Relaxed structures: In4NP2As

In In4NP2As, one P atom in 8 was replaced by S, Ge or Te. All runs used one cell of 32 atoms, in which the atoms and the lattice relaxed.

In4NP2As (Pmm2), relaxed in HSE12:
{"group": "Pmm2", "cell": {"a": 4.021, "b": 8.146, "c": 5.645}, "sites": [["As", "1a", 0, 0, 0.2475], ["In", "1c", 0.5, 0, 0.5351], ["In", "1d", 0.5, 0.5, 0.4406], ["In", "2g", 0, 0.2839, 0.0179], ["N", "1b", 0, 0.5, 0.246], ["P", "2h", 0.5, 0.2708, 0.7475]]}

S substituting for P in In4NP2As (Pmm2), 1 in 8, relaxed in r2SCAN:
32
Lattice="-8.111 -0.0033 5.6816 8.111 -0.0033 5.6816 0 8.1681 -5.6864" pbc="T T T"
In 2.028 8.122 -2.721
P -2.034 5.954 -1.435
P 2.028 5.961 -1.429
In -0.009 2.328 0.088
In -4.051 5.84 0.106
In -0.009 5.847 0.088
In 4.065 5.847 0.088
As -0.024 0.016 1.404
N -4.073 4.075 1.4
N 0.004 4.082 1.399
N 4.051 4.082 1.399
As 0.018 8.147 1.422
As 4.037 8.147 1.422
In 2.028 4.145 2.411
In -6.083 4.081 2.484
In -2.018 4.097 2.471
In 6.074 4.097 2.471
In -2.034 0.002 3.047
In 2.028 8.148 3.068
P -2.006 2.226 4.239
P 6.061 2.226 4.239
P -2.021 5.951 4.246
P -6.083 2.214 4.251
S 2.028 2.205 4.255
P 2.028 5.915 4.266
In -4.047 2.325 5.77
In -0.052 2.292 5.848
In 4.108 2.292 5.848
In -0.004 5.837 5.788
As -4.031 0.013 7.085
N 0.017 4.072 7.082
In -2.021 -0.001 8.729

S substituting for P in In4NP2As (Pmm2), 1 in 8, relaxed in PBEsol:
32
Lattice="-8.07 -0.0034 5.6613 8.07 -0.0034 5.6613 0 8.1304 -5.6663" pbc="T T T"
In 2.018 8.089 -2.709
P -2.024 5.923 -1.432
P 2.018 5.933 -1.425
In -0.01 2.319 0.086
In -4.03 5.811 0.106
In -0.009 5.817 0.086
In 4.044 5.817 0.086
As -0.028 0.016 1.394
N -4.052 4.056 1.399
N 0.003 4.063 1.398
N 4.032 4.063 1.398
As 0.02 8.107 1.417
As 4.015 8.107 1.417
In 2.018 4.126 2.404
In -6.053 4.064 2.473
In -2.01 4.078 2.457
In 6.045 4.078 2.457
In -2.025 0.002 3.043
In 2.018 8.11 3.065
P -6.053 2.208 4.236
P -1.995 2.22 4.221
S 2.018 2.2 4.237
P 6.03 2.22 4.221
P -2.011 5.919 4.23
P 2.018 5.885 4.252
In -4.025 2.316 5.748
In -0.049 2.281 5.824
In 4.084 2.281 5.824
In -0.005 5.808 5.767
As -4.007 0.013 7.056
N 0.017 4.052 7.061
In -2.01 -0.001 8.704

S substituting for P in In4NP2As (Pmm2), 1 in 8, relaxed in HSE06:
32
Lattice="-8.0967 -0.0035 5.6803 8.0967 -0.0035 5.6803 0 8.1542 -5.6854" pbc="T T T"
In 2.024 8.108 -2.718
P -2.031 5.943 -1.435
P 2.024 5.95 -1.429
In -0.008 2.326 0.089
In -4.044 5.827 0.107
In -0.01 5.835 0.087
In 4.058 5.835 0.087
As -0.024 0.015 1.405
N -4.065 4.067 1.396
N 0.007 4.076 1.396
N 4.042 4.076 1.396
As 0.018 8.134 1.422
As 4.03 8.134 1.422
In 2.024 4.141 2.411
In -6.072 4.074 2.482
In -2.013 4.089 2.47
In 6.062 4.089 2.47
In -2.031 0.002 3.048
In 2.024 8.135 3.067
P -2.003 2.223 4.239
P 6.051 2.223 4.239
P -2.018 5.939 4.246
P -6.072 2.212 4.251
S 2.024 2.201 4.255
P 2.024 5.905 4.265
In -4.041 2.323 5.77
In -0.052 2.29 5.846
In 4.101 2.29 5.846
In -0.004 5.824 5.787
As -4.024 0.012 7.085
N 0.017 4.064 7.076
In -2.018 -0.002 8.728

S substituting for P in In4NP2As (Pmm2), 1 in 8, relaxed in HSE12:
32
Lattice="-8.0768 -0.0035 5.6659 8.0768 -0.0035 5.6659 0 8.1355 -5.6709" pbc="T T T"
In 2.019 8.09 -2.71
P -2.026 5.928 -1.431
P 2.019 5.935 -1.426
In -0.008 2.321 0.09
In -4.034 5.815 0.108
In -0.01 5.822 0.088
In 4.048 5.822 0.088
As -0.024 0.016 1.402
N -4.055 4.058 1.392
N 0.008 4.066 1.392
N 4.031 4.066 1.392
As 0.018 8.115 1.418
As 4.021 8.115 1.418
In 2.019 4.131 2.404
In -6.058 4.064 2.474
In -2.008 4.08 2.463
In 6.047 4.08 2.463
In -2.026 0.002 3.04
In 2.019 8.116 3.059
P -6.058 2.207 4.24
P -1.998 2.218 4.228
S 2.019 2.197 4.244
P 6.036 2.218 4.228
P -2.012 5.925 4.235
P 2.019 5.89 4.254
In -4.031 2.317 5.756
In -0.052 2.284 5.832
In 4.09 2.284 5.832
In -0.004 5.811 5.773
As -4.015 0.012 7.068
N 0.017 4.054 7.058
In -2.012 -0.002 8.706

Ge substituting for P in In4NP2As (Pmm2), 1 in 8, relaxed in r2SCAN:
32
Lattice="-8.0156 0.0055 5.7163 8.0156 0.0055 5.7163 0 8.2153 -5.7084" pbc="T T T"
As 0.003 8.203 -4.32
In 2.004 8.155 -2.625
P 2.004 5.942 -1.437
P -2.012 6.005 -1.45
In 0.001 2.34 0.119
In -4.012 5.879 0.102
In -0.014 5.898 0.102
In 4.022 5.898 0.102
N -3.99 4.135 1.437
N -0.029 4.129 1.385
N 4.037 4.129 1.385
As -4.01 8.209 1.396
In -6.012 4.093 2.521
In -1.995 4.129 2.529
In 2.004 4.1 2.495
In 6.002 4.129 2.529
In -1.984 0.013 3.079
In 2.004 8.213 3.082
Ge 2.004 2.201 4.242
P -6.012 2.212 4.268
P -2.002 2.232 4.269
P 6.01 2.232 4.269
P -1.996 6.011 4.267
P 2.004 5.994 4.261
In -4.008 2.346 5.835
In 0.005 5.884 5.819
In 0 2.363 5.862
In 4.008 2.363 5.862
As -0.013 0.01 7.126
As 4.021 0.01 7.126
N -0.018 4.14 7.153
In -2.023 0.018 8.795

Ge substituting for P in In4NP2As (Pmm2), 1 in 8, relaxed in PBEsol:
32
Lattice="-7.9713 0.0056 5.6984 7.9713 0.0056 5.6984 0 8.1791 -5.6903" pbc="T T T"
As 0.003 8.168 -4.307
In 1.993 8.11 -2.609
P 1.993 5.904 -1.432
P -2.002 5.977 -1.446
In 0.002 2.332 0.118
In -3.991 5.852 0.103
In -0.016 5.872 0.102
In 4.001 5.872 0.102
N -3.967 4.118 1.436
N -0.028 4.112 1.383
N 4.014 4.112 1.383
As -3.989 8.174 1.391
In -5.978 4.071 2.507
In -1.983 4.112 2.519
In 1.993 4.083 2.478
In 5.968 4.112 2.519
In -1.974 0.015 3.077
In 1.993 8.174 3.078
Ge 1.993 2.194 4.227
P 1.993 5.96 4.246
P -5.978 2.202 4.252
P -1.992 2.228 4.256
P 5.978 2.228 4.256
P -1.983 5.983 4.252
In -3.988 2.337 5.816
In -0.002 2.357 5.843
In 3.988 2.357 5.843
In 0.005 5.858 5.801
As -0.014 0.012 7.099
As 4 0.012 7.099
N -0.019 4.124 7.134
In -2.011 0.021 8.775

Ge substituting for P in In4NP2As (Pmm2), 1 in 8, relaxed in HSE06:
32
Lattice="-7.9891 0.0057 5.7187 7.9891 0.0057 5.7187 0 8.2049 -5.7104" pbc="T T T"
As 0 8.192 -4.327
In 1.997 8.134 -2.63
P -2.005 5.999 -1.451
P 1.997 5.93 -1.436
In -0.002 2.342 0.118
In -3.999 5.868 0.101
In -0.016 5.889 0.102
In 4.01 5.889 0.102
N -3.977 4.131 1.437
N -0.032 4.126 1.38
N 4.027 4.126 1.38
As -3.995 8.198 1.392
In -5.992 4.089 2.529
In -1.987 4.127 2.533
In 1.997 4.098 2.497
In 5.982 4.127 2.533
In -1.974 0.015 3.083
In 1.997 8.203 3.091
Ge 1.997 2.189 4.231
P -5.992 2.21 4.27
P -1.988 2.232 4.27
P 5.982 2.232 4.27
P -1.989 6.004 4.268
P 1.997 5.986 4.262
In -3.992 2.348 5.837
In 0.005 5.873 5.82
In 0.002 2.362 5.876
In 3.992 2.362 5.876
As -0.012 0.011 7.131
As 4.006 0.011 7.131
N -0.017 4.137 7.155
In -2.02 0.02 8.801

Ge substituting for P in In4NP2As (Pmm2), 1 in 8, relaxed in HSE12:
32
Lattice="-7.9671 0.0056 5.706 7.9671 0.0056 5.706 0 8.1864 -5.6979" pbc="T T T"
As -0.004 8.173 -4.32
In 1.992 8.116 -2.63
P 1.992 5.92 -1.434
P -1.999 5.983 -1.448
In -0.003 2.336 0.118
In -3.988 5.854 0.101
In -0.015 5.877 0.102
In 3.998 5.877 0.102
N -3.967 4.121 1.433
N -0.032 4.118 1.376
N 4.015 4.118 1.376
As -3.979 8.179 1.386
In -5.975 4.081 2.525
In -1.981 4.118 2.526
In 1.992 4.09 2.492
In 5.965 4.118 2.526
In -1.969 0.014 3.08
In 1.992 8.185 3.084
Ge 1.992 2.182 4.217
P -5.975 2.206 4.261
P -1.979 2.228 4.261
P 5.963 2.228 4.261
P -1.984 5.989 4.258
P 1.992 5.974 4.252
In -3.98 2.342 5.824
In 0.005 5.859 5.807
In 0.005 2.354 5.866
In 3.978 2.354 5.866
As -0.014 0.011 7.117
As 3.997 0.011 7.117
N -0.017 4.127 7.14
In -2.015 0.02 8.786

Te substituting for P in In4NP2As (Pmm2), 1 in 8, relaxed in r2SCAN:
32
Lattice="-8.1694 0.0006 5.7139 8.1694 0.0006 5.7139 0 8.2249 -5.713" pbc="T T T"
As -0.063 8.223 -4.344
In 2.042 7.989 -2.876
P 2.042 5.944 -1.429
P -2.055 6 -1.441
In 0.015 2.365 0.091
In -4.072 5.864 0.102
In -0.026 5.914 0.067
In 4.111 5.914 0.067
N -4.058 4.13 1.447
N -0.004 4.149 1.376
N 4.089 4.149 1.376
As -4.022 8.223 1.37
As 0 8.193 1.474
As 4.084 8.193 1.474
In 2.042 4.317 2.335
In -6.127 4.091 2.492
In -2.004 4.144 2.51
In 6.089 4.144 2.51
In -2.034 0.001 3.083
P -6.127 2.232 4.277
P -2.061 2.242 4.27
Te 2.042 2.2 4.264
P 6.146 2.242 4.27
P -2.03 6.001 4.273
P 2.042 5.994 4.296
In -4.099 2.365 5.804
In -0.013 5.864 5.816
In -0.206 2.312 5.998
In 4.291 2.312 5.998
N -0.027 4.13 7.161
In -2.05 0.001 8.797
In 2.042 0.003 8.815

Te substituting for P in In4NP2As (Pmm2), 1 in 8, relaxed in PBEsol:
32
Lattice="-8.1275 0.0004 5.693 8.1275 0.0004 5.693 0 8.1837 -5.6924" pbc="T T T"
In 2.032 7.948 -2.865
P 2.032 5.91 -1.423
P -2.045 5.967 -1.437
In 0.013 2.356 0.088
In -4.051 5.831 0.102
In -0.026 5.884 0.065
In 4.09 5.884 0.065
As -0.067 -0.001 1.358
N -4.04 4.109 1.448
N -0.006 4.128 1.375
N 4.07 4.128 1.375
As 0.003 8.149 1.47
As 4.061 8.149 1.47
In 2.032 4.295 2.324
In -6.096 4.071 2.48
In -1.995 4.123 2.496
In 6.059 4.123 2.496
In -2.023 0.002 3.077
Te 2.032 2.19 4.246
P -6.096 2.225 4.261
P -2.049 2.236 4.252
P 6.113 2.236 4.252
P -2.018 5.968 4.256
P 2.032 5.956 4.282
In -4.077 2.356 5.781
In -0.013 5.832 5.795
In -0.202 2.3 5.974
In 4.266 2.3 5.974
As -3.997 0 7.051
N -0.024 4.11 7.141
In -2.04 0.003 8.77
In 2.032 0.001 8.794

Te substituting for P in In4NP2As (Pmm2), 1 in 8, relaxed in HSE06:
32
Lattice="-8.1538 0.0004 5.7128 8.1538 0.0004 5.7128 0 8.2092 -5.7122" pbc="T T T"
As -0.061 8.207 -4.341
In 2.038 7.976 -2.87
P 2.038 5.931 -1.429
P -2.051 5.988 -1.44
In 0.014 2.362 0.091
In -4.065 5.85 0.103
In -0.026 5.9 0.067
In 4.103 5.9 0.067
N -4.049 4.12 1.442
N -0.002 4.141 1.374
N 4.079 4.141 1.374
As -4.015 8.208 1.371
As 0.001 8.178 1.473
As 4.076 8.178 1.473
In 2.038 4.308 2.336
In -6.115 4.083 2.491
In -2 4.135 2.51
In 6.077 4.135 2.51
In -2.031 0.001 3.083
P -6.115 2.229 4.277
P -2.057 2.238 4.27
Te 2.038 2.198 4.263
P 6.134 2.238 4.27
P -2.025 5.988 4.273
P 2.038 5.979 4.294
In -4.091 2.363 5.804
In -0.012 5.85 5.815
In -0.204 2.309 5.994
In 4.281 2.309 5.994
N -0.028 4.12 7.155
In -2.046 0.001 8.795
In 2.038 0.003 8.813

Te substituting for P in In4NP2As (Pmm2), 1 in 8, relaxed in HSE12:
32
Lattice="-8.134 0.0004 5.6977 8.134 0.0004 5.6977 0 8.1902 -5.6971" pbc="T T T"
As -0.062 8.188 -4.33
In 2.034 7.958 -2.863
P 2.034 5.918 -1.426
P -2.046 5.972 -1.436
In 0.014 2.356 0.092
In -4.055 5.837 0.103
In -0.025 5.887 0.067
In 4.092 5.887 0.067
N -4.039 4.11 1.438
N -0.001 4.131 1.37
N 4.068 4.131 1.37
As -4.005 8.189 1.368
As 0 8.16 1.469
As 4.067 8.16 1.469
In 2.034 4.298 2.329
In -6.101 4.074 2.483
In -1.995 4.125 2.501
In 6.062 4.125 2.501
In -2.027 0 3.076
P -6.101 2.225 4.265
P -2.052 2.234 4.258
Te 2.034 2.193 4.252
P 6.119 2.234 4.258
P -2.021 5.973 4.262
P 2.034 5.965 4.283
In -4.081 2.357 5.789
In -0.012 5.837 5.801
In -0.204 2.304 5.979
In 4.271 2.304 5.979
N -0.028 4.111 7.136
In -2.04 0.001 8.774
In 2.034 0.004 8.79
